Tetragonal Mg4Rh5Zn from first principles

The starting structure is a calculated one from the Alexandria database (agm003645253).

Structure relaxed by r2SCAN in our DFT code. Also run on that structure: the hybrid HSE06 (our DFT code). Relaxed separately: PBEsol (our DFT code) and the machine-learned potential PET-OMAD-S.

Computing times, on virtual CPUs of a shared AMD EPYC server
Method | k-points | One run
r2SCAN (our DFT code) | 10×10×2 | 47 s on 1 CPU
r2SCAN (VASP) | 10×10×2 | not given
PBEsol (our DFT code) | 10×10×2 | 30 s on 1 CPU
MS-PBEl (VASP) | 10×10×2 | not given
r2SCAN+SOC (our DFT code) | 10×10×2 | 46 s on 2 CPUs
HSE06 (our DFT code) | 10×10×2 | 40 s on 6 CPUs
PET-OMAD-S | n/a | under 1 s on 1 CPU
One run is the wall time to compute the 10-atom cell from scratch, at fixed geometry with those k-points, plus any analysis of its bands, orbitals and charges, which differs between methods.

HSE06 tends to make a metal's bands too wide and its moments too large, so a GGA is often nearer to measurement. The density of states is a broadened average over interpolated bands, and can be 20% or more from the value at the Fermi level itself.

Property | r2SCAN | HSE06 | PBEsol | PET-OMAD-S
Formation energy (eV/atom) | −0.459 | n/a | −0.378 | −0.388
Volume per atom (Å³) | 14.46 | n/a | 14.34 | 14.31
Bulk modulus (GPa) | n/a | n/a | 137 | 131
Density of states at E_F (states/eV per atom) | 0.53 | 0.36 | 0.70 | n/a
Shear modulus (GPa) | n/a | n/a | 67 | 66
Debye temperature from elasticity (K) | n/a | n/a | 401 | 397
Highest phonon at Γ (cm⁻¹) | n/a | n/a | 324 | 326

It has no band gap in r2SCAN, and the states at the Fermi level are mainly Rh d. It has none in HSE06 either.

At 0 K, PBEsol finds no imaginary vibration at the zone centre.

The crystal is tetragonal (P4/mmm). Its primitive cell in POSCAR format:
Mg4Rh5Zn
1.0
3.0706 0 0
0 3.0706 0
0 0 15.3371
Mg Zn Rh
4 1 5
Direct
0 0 0.1015
0 0 0.8985
0 0 0.3049
0 0 0.6951
0 0 0.5
0.5 0.5 0
0.5 0.5 0.2028
0.5 0.5 0.7972
0.5 0.5 0.4071
0.5 0.5 0.5929